Relaxed structures: Fe2CoNiB4

Biaxial strain was applied to Fe2CoNiB4 in the (010) plane. Positive strain is tensile. Indices refer to the conventional cell of the ordered crystal (Amm2). The atoms and the rest of the lattice relaxed, so that the only stress is the imposed one.

Fe2CoNiB4 (Amm2), -1% biaxial strain in the (010) plane, spin-polarized, relaxed in PBEsol (VASP):
{"group": "Amm2", "cell": {"a": 5.953, "b": 2.862, "c": 7.155}, "sites": [["B", "2a", 0, 0, 0.5715], ["B", "2b", 0.5, 0, 0.575], ["B", "4c", 0.2545, 0, 0.4268], ["Co", "2b", 0.5, 0, 0.8624], ["Fe", "4c", 0.2448, 0, 0.14], ["Ni", "2a", 0, 0, 0.8575]]}

Fe2CoNiB4 (Amm2), -0.5% biaxial strain in the (010) plane, spin-polarized, relaxed in PBEsol (VASP):
{"group": "Amm2", "cell": {"a": 5.983, "b": 2.846, "c": 7.191}, "sites": [["B", "2a", 0, 0, 0.5717], ["B", "2b", 0.5, 0, 0.5749], ["B", "4c", 0.2545, 0, 0.4269], ["Co", "2b", 0.5, 0, 0.8624], ["Fe", "4c", 0.2449, 0, 0.1398], ["Ni", "2a", 0, 0, 0.8576]]}

Fe2CoNiB4 (Amm2), +0.5% biaxial strain in the (010) plane, spin-polarized, relaxed in PBEsol (VASP):
{"group": "Amm2", "cell": {"a": 6.043, "b": 2.813, "c": 7.263}, "sites": [["B", "2a", 0, 0, 0.572], ["B", "2b", 0.5, 0, 0.5749], ["B", "4c", 0.2545, 0, 0.427], ["Co", "2b", 0.5, 0, 0.8624], ["Fe", "4c", 0.2452, 0, 0.1394], ["Ni", "2a", 0, 0, 0.8578]]}

Fe2CoNiB4 (Amm2), +1% biaxial strain in the (010) plane, spin-polarized, relaxed in PBEsol (VASP):
{"group": "Amm2", "cell": {"a": 6.073, "b": 2.796, "c": 7.3}, "sites": [["B", "2a", 0, 0, 0.5721], ["B", "2b", 0.5, 0, 0.5749], ["B", "4c", 0.2545, 0, 0.4271], ["Co", "2b", 0.5, 0, 0.8624], ["Fe", "4c", 0.2453, 0, 0.1392], ["Ni", "2a", 0, 0, 0.8579]]}

Fe2CoNiB4 (Amm2), +1% biaxial strain in the (010) plane, other dimensions held, spin-polarized, relaxed in PBEsol (VASP):
{"group": "Amm2", "cell": {"a": 6.073, "b": 2.83, "c": 7.3}, "sites": [["B", "2a", 0, 0, 0.5718], ["B", "2b", 0.5, 0, 0.5746], ["B", "4c", 0.2546, 0, 0.4272], ["Co", "2b", 0.5, 0, 0.8627], ["Fe", "4c", 0.2451, 0, 0.1392], ["Ni", "2a", 0, 0, 0.858]]}
